Relaxed structures: Nb3CN2

Films of Nb3CN2 with (010) faces were cut to different thicknesses. Each has the bulk's composition, and bare surfaces. Indices refer to the conventional cell of the ordered crystal (Amm2). On the hexagonal axes of the simpler crystal in which C and N aren't told apart, (010) is of the type {10-10}. The in-plane lattice was held at the bulk's, and all atoms relaxed.

The (010) surface of Nb3CN2 (Amm2), 4.6 Å film, relaxed in r2SCAN (VASP):
6
Lattice="2.9252 0 0 0 5.2193 0 0 0 16.5802" pbc="T T F"
N 0 1.526 6.548
Nb 1.463 0.173 6.914
Nb 0 2.48 8.29
C 0 4.561 8.29
Nb 1.463 0.173 9.666
N 0 1.526 10.032

The (010) surface of Nb3CN2 (Amm2), 4.6 Å film, relaxed in PBEsol (Quantum ESPRESSO):
6
Lattice="2.9046 0 0 0 5.1801 0 0 0 16.5802" pbc="T T F"
N 0 1.513 6.545
Nb 1.452 0.158 6.901
Nb 0 2.465 8.29
C 0 4.551 8.29
Nb 1.452 0.158 9.679
N 0 1.513 10.036

The (010) surface of Nb3CN2 (Amm2), 9.1 Å film, relaxed in r2SCAN (VASP):
12
Lattice="2.9252 0 0 0 5.2193 0 0 0 21.1545" pbc="T T F"
N 0 1.541 6.493
Nb 1.463 0.265 6.878
C 0 4.612 8.239
Nb 0 2.523 8.286
Nb 1.463 5.165 9.817
N 0 1.552 10.075
N 0 4.161 11.08
Nb 1.463 2.555 11.337
C 0 2.002 12.915
Nb 0 5.133 12.869
Nb 1.463 2.875 14.277
N 0 4.15 14.662

The (010) surface of Nb3CN2 (Amm2), 9.1 Å film, relaxed in PBEsol (Quantum ESPRESSO):
12
Lattice="2.9046 0 0 0 5.1801 0 0 0 21.1545" pbc="T T F"
N 0 1.566 6.55
Nb 1.452 0.22 6.89
C 0 4.599 8.248
Nb 0 2.509 8.305
Nb 1.452 5.122 9.821
N 0 1.523 10.092
N 0 4.113 11.063
Nb 1.452 2.532 11.333
Nb 0 5.099 12.849
C 0 2.009 12.907
Nb 1.452 2.81 14.265
N 0 4.156 14.605

The (010) surface of Nb3CN2 (Amm2), 13.7 Å film, relaxed in r2SCAN (VASP):
18
Lattice="2.9252 0 0 0 5.2193 0 0 0 25.7288" pbc="T T F"
N 0 1.544 6.474
Nb 1.463 0.276 6.871
C 0 4.628 8.23
Nb 0 2.533 8.269
Nb 1.463 5.186 9.802
N 0 1.58 10.054
N 0 4.181 11.069
Nb 1.463 2.586 11.336
C 0 2.009 12.864
Nb 0 5.157 12.864
Nb 1.463 2.586 14.393
N 0 4.181 14.66
N 0 1.58 15.675
Nb 1.463 5.186 15.927
Nb 0 2.533 17.46
C 0 4.628 17.498
Nb 1.463 0.276 18.857
N 0 1.544 19.255

The (010) surface of Nb3CN2 (Amm2), 13.7 Å film, relaxed in PBEsol (Quantum ESPRESSO):
18
Lattice="2.9046 0 0 0 5.1801 0 0 0 25.7288" pbc="T T F"
N 0 1.568 6.547
Nb 1.452 0.227 6.896
Nb 0 2.524 8.297
C 0 4.618 8.257
Nb 1.452 5.148 9.822
N 0 1.555 10.083
N 0 4.142 11.073
Nb 1.452 2.562 11.336
C 0 2 12.864
Nb 0 5.114 12.864
Nb 1.452 2.562 14.393
N 0 4.142 14.656
N 0 1.555 15.646
Nb 1.452 5.148 15.907
Nb 0 2.524 17.432
C 0 4.618 17.472
Nb 1.452 0.227 18.833
N 0 1.568 19.182

The (010) surface of Nb3CN2 (Amm2), 18.3 Å film, relaxed in r2SCAN (VASP):
24
Lattice="2.9252 0 0 0 5.2193 0 0 0 30.3031" pbc="T T F"
N 0 1.543 6.448
Nb 1.463 0.278 6.849
Nb 0 2.536 8.246
C 0 4.631 8.212
Nb 1.463 5.193 9.783
N 0 1.588 10.034
N 0 4.187 11.049
Nb 1.463 2.594 11.32
Nb 0 5.166 12.847
C 0 2.021 12.851
Nb 1.463 2.598 14.382
N 0 4.201 14.641
N 0 1.591 15.662
Nb 1.463 5.208 15.921
Nb 0 2.556 17.456
C 0 4.63 17.452
Nb 1.463 5.203 18.983
N 0 1.578 19.254
N 0 4.198 20.269
Nb 1.463 2.584 20.52
C 0 2.021 22.091
Nb 0 5.146 22.057
Nb 1.463 2.888 23.454
N 0 4.152 23.855

The (010) surface of Nb3CN2 (Amm2), 18.3 Å film, relaxed in PBEsol (Quantum ESPRESSO):
24
Lattice="2.9046 0 0 0 5.1801 0 0 0 30.3031" pbc="T T F"
N 0 1.576 6.547
Nb 1.452 0.236 6.894
Nb 0 2.529 8.3
C 0 4.624 8.256
Nb 1.452 5.155 9.821
N 0 1.561 10.085
N 0 4.148 11.07
Nb 1.452 2.569 11.34
C 0 2.011 12.867
Nb 0 5.122 12.863
Nb 1.452 2.573 14.393
N 0 4.159 14.65
N 0 1.569 15.653
Nb 1.452 5.163 15.91
Nb 0 2.532 17.441
C 0 4.601 17.436
Nb 1.452 5.159 18.963
N 0 1.557 19.233
N 0 4.151 20.218
Nb 1.452 2.565 20.482
C 0 2.034 22.047
Nb 0 5.119 22.003
Nb 1.452 2.826 23.409
N 0 4.166 23.756
